Relaxed structures: In3Al3PAs5

In In3Al3PAs5, one Al atom in 6 (site 3 of 3) was replaced by Si, Sn or Hg. All runs used one cell of 24 atoms, in which the atoms and the lattice relaxed.

In3Al3PAs5 (R3), relaxed in r2SCAN:
{"group": "R3", "cell": {"a": 7.152, "c": 20.409}, "sites": [["Al", "3a", 0, 0, 0.0009], ["Al", "3a", 0, 0, 0.3321], ["Al", "3a", 0, 0, 0.6691], ["As", "3a", 0, 0, 0.1208], ["As", "3a", 0, 0, 0.4522], ["As", "9b", 0.0017, 0.3334, 0.63], ["In", "9b", 0.0081, 0.3397, 0.5004], ["P", "3a", 0, 0, 0.7859]]}

In3Al3PAs5 (R3), relaxed in PBEsol:
{"group": "R3", "cell": {"a": 7.138, "c": 20.336}, "sites": [["Al", "3a", 0, 0, 0.3309], ["Al", "3a", 0, 0, 0.6683], ["Al", "3a", 0, 0, 0.9992], ["As", "3a", 0, 0, 0.5478], ["As", "3a", 0, 0, 0.8788], ["As", "9b", 0, 0.3352, 0.7034], ["In", "9b", 0.002, 0.3268, 0.1663], ["P", "3a", 0, 0, 0.2138]]}

In3Al3PAs5 (R3), relaxed in r2SCAN+rVV10:
{"group": "R3", "cell": {"a": 7.128, "c": 20.351}, "sites": [["Al", "3a", 0, 0, 0.331], ["Al", "3a", 0, 0, 0.668], ["Al", "3a", 0, 0, 0.9991], ["As", "3a", 0, 0, 0.5479], ["As", "3a", 0, 0, 0.8792], ["As", "9b", 0, 0.3351, 0.7034], ["In", "9b", 0.0018, 0.327, 0.1662], ["P", "3a", 0, 0, 0.2141]]}

Si substituting for Al (site 3 of 3) in In3Al3PAs5 (R3), 1 in 6, relaxed in r2SCAN:
24
Lattice="-3.5833 -6.2064 0 3.5833 -6.2064 0 0 4.1376 13.5463" pbc="T T T"
Al 0 -4.138 0.004
As -1.197 -6.206 0.749
As 2.389 -4.14 0.749
As -1.192 -2.067 0.749
In -1.246 -6.213 3.397
In 2.42 -4.179 3.397
In -1.174 -2.021 3.397
As 0 -8.275 4.346
P 0 0 4.344
As 0 -4.138 4.402
Al 0 0 6.703
Al 0 -8.275 6.775
Si 0 -4.138 6.801
As -1.197 -6.189 7.493
As 2.375 -4.148 7.493
As -1.178 -2.076 7.493
In -1.169 -6.15 10.146
In 2.327 -4.144 10.146
In -1.158 -2.119 10.146
As 0 -8.275 11.081
P 0 -4.138 11.129
As 0 0 11.101
Al 0 -8.275 13.532
Al 0 -4.138 13.513

Si substituting for Al (site 3 of 3) in In3Al3PAs5 (R3), 1 in 6, relaxed in PBEsol:
24
Lattice="-3.5741 -6.1905 0 3.5741 -6.1905 0 0 4.127 13.4985" pbc="T T T"
Al 0 -4.127 0.007
As -1.194 -6.189 0.749
As 2.383 -4.13 0.749
As -1.189 -2.061 0.749
In -1.245 -6.198 3.385
In 2.416 -4.17 3.385
In -1.171 -2.013 3.385
As 0 -8.254 4.331
P 0 0 4.325
As 0 -4.127 4.378
Al 0 0 6.681
Al 0 -8.254 6.761
Si 0 -4.127 6.772
As -1.187 -6.159 7.467
As 2.354 -4.139 7.467
As -1.166 -2.083 7.467
In -1.164 -6.128 10.11
In 2.315 -4.134 10.11
In -1.151 -2.118 10.11
As 0 -8.254 11.032
P 0 -4.127 11.093
As 0 0 11.055
Al 0 -8.254 13.485
Al 0 -4.127 13.473

Si substituting for Al (site 3 of 3) in In3Al3PAs5 (R3), 1 in 6, relaxed in r2SCAN+rVV10:
24
Lattice="-3.5709 -6.185 0 3.5709 -6.185 0 0 4.1233 13.5024" pbc="T T T"
Al 0 -4.123 0.005
As -1.193 -6.184 0.748
As 2.381 -4.126 0.748
As -1.188 -2.06 0.748
In -1.241 -6.191 3.384
In 2.411 -4.164 3.384
In -1.17 -2.015 3.384
As 0 -8.247 4.332
P 0 0 4.33
As 0 -4.123 4.388
Al 0 0 6.684
Al 0 -8.247 6.756
Si 0 -4.123 6.78
As -1.191 -6.165 7.469
As 2.364 -4.134 7.469
As -1.173 -2.071 7.469
In -1.165 -6.128 10.11
In 2.318 -4.13 10.11
In -1.153 -2.112 10.11
As 0 -8.247 11.043
P 0 -4.123 11.095
As 0 0 11.063
Al 0 -8.247 13.489
Al 0 -4.123 13.473

Sn substituting for Al (site 3 of 3) in In3Al3PAs5 (R3), 1 in 6, spin-polarized, relaxed in r2SCAN:
24
Lattice="-3.6186 -6.2675 0 3.6186 -6.2675 0 0 4.1784 13.6308" pbc="T T T"
Al 0 -4.178 0.054
As -1.211 -6.29 0.729
As 2.434 -4.171 0.729
As -1.223 -2.074 0.729
In -1.264 -6.301 3.381
In 2.471 -4.212 3.381
In -1.207 -2.022 3.381
As 0 -4.178 4.238
P 0 0 4.343
As 0 -8.357 4.369
Al 0 0 6.724
Al 0 -8.357 6.817
Sn 0 -4.178 6.911
As -1.336 -6.462 7.613
As 2.646 -4.193 7.613
As -1.31 -1.88 7.613
In -1.211 -6.248 10.249
In 2.397 -4.192 10.249
In -1.187 -2.095 10.249
P 0 -4.178 11.125
As 0 -8.357 11.185
As 0 0 11.238
Al 0 -4.178 13.533
Al 0 -8.357 13.626

Sn substituting for Al (site 3 of 3) in In3Al3PAs5 (R3), 1 in 6, spin-polarized, relaxed in PBEsol:
24
Lattice="-3.6088 -6.2506 0 3.6088 -6.2506 0 0 4.1671 13.5849" pbc="T T T"
Al 0 -4.167 0.068
As -1.208 -6.275 0.727
As 2.429 -4.159 0.727
As -1.221 -2.068 0.727
In -1.263 -6.288 3.368
In 2.468 -4.201 3.368
In -1.205 -2.013 3.368
As 0 -4.167 4.209
P 0 0 4.321
As 0 -8.334 4.355
Al 0 0 6.696
Al 0 -8.334 6.802
Sn 0 -4.167 6.874
As -1.325 -6.427 7.591
As 2.619 -4.185 7.591
As -1.294 -1.89 7.591
In -1.207 -6.225 10.22
In 2.385 -4.183 10.22
In -1.179 -2.093 10.22
As 0 -8.334 11.139
P 0 -4.167 11.087
As 0 0 11.203
Al 0 -4.167 13.489
Al 0 4.167 13.582

Sn substituting for Al (site 3 of 3) in In3Al3PAs5 (R3), 1 in 6, spin-polarized, relaxed in r2SCAN+rVV10:
24
Lattice="-3.6055 -6.2449 0 3.6055 -6.2449 0 0 4.1633 13.5841" pbc="T T T"
Al 0 -4.163 0.057
As -1.205 -6.267 0.727
As 2.425 -4.155 0.727
As -1.219 -2.068 0.727
In -1.258 -6.278 3.368
In 2.46 -4.196 3.368
In -1.202 -2.017 3.368
As 0 -4.163 4.231
P 0 0 4.325
As 0 -8.327 4.353
Al 0 0 6.697
Al 0 -8.327 6.792
Sn 0 -4.163 6.895
As -1.331 -6.438 7.586
As 2.636 -4.179 7.586
As -1.305 -1.873 7.586
In -1.207 -6.225 10.211
In 2.389 -4.177 10.211
In -1.182 -2.087 10.211
As 0 -8.327 11.147
P 0 -4.163 11.085
As 0 0 11.2
Al 0 -4.163 13.487
Al 0 4.163 13.582

Hg substituting for Al (site 3 of 3) in In3Al3PAs5 (R3), 1 in 6, relaxed in r2SCAN:
24
Lattice="-3.5862 -6.2115 0 3.5862 -6.2115 0 0 4.141 13.7374" pbc="T T T"
Al 0 -4.141 0.06
As -1.203 -6.242 0.741
As 2.421 -4.133 0.741
As -1.217 -2.049 0.741
In -1.246 -6.231 3.393
In 2.433 -4.175 3.393
In -1.187 -2.017 3.393
As 0 -4.141 4.284
As 0 -8.282 4.432
P 0 0 4.404
Al 0 0 6.806
Al 0 -8.282 6.901
Hg 0 -4.141 6.898
As -1.277 -6.321 7.681
As 2.526 -4.157 7.681
As -1.249 -1.946 7.681
In -1.2 -6.187 10.294
In 2.372 -4.157 10.294
In -1.172 -2.079 10.294
P 0 -4.141 11.235
As 0 -8.282 11.283
As 0 0 11.346
Al 0 -4.141 13.634
Al 0 -8.282 13.723

Hg substituting for Al (site 3 of 3) in In3Al3PAs5 (R3), 1 in 6, relaxed in PBEsol:
24
Lattice="-3.575 -6.1921 0 3.575 -6.1921 0 0 4.1281 13.6907" pbc="T T T"
Al 0 -4.128 0.074
As -1.199 -6.225 0.742
As 2.415 -4.118 0.742
As -1.216 -2.041 0.742
In -1.242 -6.213 3.381
In 2.426 -4.162 3.381
In -1.184 -2.01 3.381
As 0 -4.128 4.276
As 0 -8.256 4.42
P 0 0 4.383
Al 0 0 6.782
Al 0 -8.256 6.89
Hg 0 -4.128 6.872
As -1.266 -6.284 7.651
As 2.5 -4.146 7.651
As -1.234 -1.954 7.651
In -1.199 -6.165 10.257
In 2.363 -4.148 10.257
In -1.165 -2.072 10.257
As 0 -8.256 11.237
P 0 -4.128 11.189
As 0 0 11.312
Al 0 -4.128 13.582
Al 0 -8.256 13.677

Hg substituting for Al (site 3 of 3) in In3Al3PAs5 (R3), 1 in 6, relaxed in r2SCAN+rVV10:
24
Lattice="-3.572 -6.187 0 3.572 -6.187 0 0 4.1246 13.698" pbc="T T T"
Al 0 -4.125 0.064
As -1.198 -6.218 0.74
As 2.412 -4.116 0.74
As -1.214 -2.04 0.74
In -1.24 -6.207 3.381
In 2.423 -4.158 3.381
In -1.183 -2.01 3.381
As 0 -4.125 4.276
As 0 -8.249 4.421
P 0 0 4.391
Al 0 0 6.785
Al 0 -8.249 6.882
Hg 0 -4.125 6.881
As -1.271 -6.294 7.658
As 2.514 -4.141 7.658
As -1.243 -1.939 7.658
In -1.197 -6.162 10.261
In 2.363 -4.142 10.261
In -1.166 -2.07 10.261
P 0 -4.125 11.202
As 0 -8.249 11.25
As 0 0 11.317
Al 0 -4.125 13.594
Al 0 -8.249 13.684
